Crystal record: Gd3Pd3AlGa2 (Amm2)

Gd3Pd3AlGa2 was built from GdNiAl (P-62m) by replacing 66.7% of the Al by Ga in an ordered pattern, then replacing Ni by Pd.

PBEsol: plane-wave DFT (VASP), gave the structure
PET-OMat-S: machine-learned potential, relaxed for itself

Computing times, on virtual CPUs of a shared Intel Xeon server
Method | k-points | One run
PBEsol (VASP) | 5×5×8 | 11 min on 16 CPUs
PET-OMat-S | n/a | under 1 s on 1 CPU
One run is the wall time to compute the 9-atom cell from scratch, at fixed geometry with those k-points, plus any analysis of its bands, orbitals and charges, which differs between methods.

PBEsol: Without U the 4f levels lie too near the Fermi level. The density of states is a broadened average over interpolated bands, and can be 20% or more from the value at the Fermi level itself. The spins were started parallel, and another order may lie lower.

The crystal is orthorhombic (Amm2). Its primitive cell in POSCAR format:
Gd3Pd3AlGa2
1.0
7.0797 0 0
-3.5398 6.1784 0
0 0 4.0035
Al Ga Pd Gd
1 2 3 3
Direct
0.7633 0 0.5
0.2411 0.2441 0.5
0.997 0.7559 0.5
0.9945 0 0
0.3398 0.6725 0.5
0.6674 0.3275 0.5
0.4097 0 0
0.5835 0.5797 0
0.0037 0.4203 0

Formation energy (eV/atom): PBEsol gives −0.877, PET-OMat-S gives −0.857
Spin moment per atom (μB): PBEsol gives 2.38
Volume per atom (Å³): PBEsol gives 19.46, PET-OMat-S gives 20.58
Bulk modulus (GPa): PET-OMat-S gives 86
Density of states at E_F (states/eV per atom): PBEsol gives 0.75

It has no band gap in PBEsol. r2SCAN-L in the program VASP has no result, as it failed a test of convergence.

At 0 K, PET-OMat-S finds no imaginary vibration in a supercell of 18 atoms.